Relaxed structures: VCr2O6

Films of VCr2O6 with (001) faces were cut to different thicknesses. Each has the bulk's composition, and bare surfaces. The in-plane lattice was held at the bulk's, and all atoms relaxed.

VCr2O6 (P42/mnm), spin-polarized, relaxed in PBEsol (GPAW):
{"group": "P4_2/mnm", "cell": {"a": 4.467, "c": 8.571}, "sites": [["Cr", "4e", 0, 0, 0.3325], ["O", "4f", 0.1954, 0.8046, 0.5], ["O", "8j", 0.1987, 0.8013, 0.1628], ["V", "2a", 0, 0, 0]]}

The (001) surface of VCr2O6 (P42/mnm), 4.3 Å film, spin-polarized, relaxed in PBEsol (GPAW):
9
Lattice="4.467 0 0 0 4.467 0 0 0 15.8644" pbc="T T F"
O 1.259 1.259 6.526
O 3.208 3.208 6.526
Cr 0 0 6.625
O 3.578 0.889 7.932
V 2.233 2.233 7.932
O 0.889 3.578 7.932
Cr 0 0 9.24
O 1.259 1.259 9.338
O 3.208 3.208 9.338

The (001) surface of VCr2O6 (P42/mnm), 8.6 Å film, spin-polarized, relaxed in PBEsol (GPAW):
18
Lattice="4.467 0 0 0 4.467 0 0 0 20.1409" pbc="T T F"
O 1.282 1.282 6.498
O 3.185 3.185 6.498
Cr 0 0 6.725
V 2.233 2.233 7.647
O 3.568 0.899 7.966
O 0.899 3.568 7.966
O 1.354 1.354 9.306
O 3.113 3.113 9.306
Cr 0 0 9.488
Cr 2.233 2.233 10.653
O 3.587 0.88 10.835
O 0.88 3.587 10.835
O 1.334 1.334 12.175
O 3.133 3.133 12.175
V 0 0 12.494
Cr 2.233 2.233 13.416
O 3.515 0.952 13.643
O 0.952 3.515 13.643

The (001) surface of VCr2O6 (P42/mnm), 12.8 Å film, spin-polarized, relaxed in PBEsol (GPAW):
27
Lattice="4.467 0 0 0 4.467 0 0 0 24.4175" pbc="T T F"
O 1.283 1.283 6.513
O 3.184 3.184 6.513
Cr 0 0 6.7
V 2.233 2.233 7.686
O 3.575 0.892 7.956
O 0.892 3.575 7.956
O 1.358 1.358 9.325
O 3.109 3.109 9.325
Cr 0 0 9.427
Cr 2.233 2.233 10.737
O 3.577 0.89 10.822
O 0.89 3.577 10.822
V 0 0 12.209
O 1.355 1.355 12.209
O 3.112 3.112 12.209
O 3.577 0.89 13.595
O 0.89 3.577 13.595
Cr 2.233 2.233 13.68
Cr 0 0 14.99
O 1.358 1.358 15.093
O 3.109 3.109 15.093
O 3.575 0.892 16.461
O 0.892 3.575 16.461
V 2.233 2.233 16.732
Cr 0 0 17.718
O 1.283 1.283 17.904
O 3.184 3.184 17.904

The (001) surface of VCr2O6 (P42/mnm), 17.1 Å film, spin-polarized, relaxed in PBEsol (GPAW):
36
Lattice="4.467 0 0 0 4.467 0 0 0 28.694" pbc="T T F"
O 1.283 1.283 6.502
O 3.184 3.184 6.502
Cr 0 0 6.698
V 2.233 2.233 7.669
O 3.573 0.894 7.951
O 0.894 3.573 7.951
O 1.358 1.358 9.315
O 3.109 3.109 9.315
Cr 0 0 9.432
Cr 2.233 2.233 10.711
O 3.582 0.885 10.819
O 0.885 3.582 10.819
O 1.358 1.358 12.19
O 3.109 3.109 12.19
V 0 0 12.261
O 3.574 0.893 13.606
Cr 2.233 2.233 13.616
O 0.893 3.574 13.606
Cr 0 0 15.078
O 1.34 1.34 15.088
O 3.127 3.127 15.088
V 2.233 2.233 16.433
O 3.591 0.876 16.504
O 0.876 3.591 16.504
O 1.348 1.348 17.875
O 3.119 3.119 17.875
Cr 0 0 17.983
Cr 2.233 2.233 19.262
O 3.591 0.876 19.379
O 0.876 3.591 19.379
O 1.34 1.34 20.743
O 3.127 3.127 20.743
V 0 0 21.025
Cr 2.233 2.233 21.996
O 3.517 0.95 22.192
O 0.95 3.517 22.192
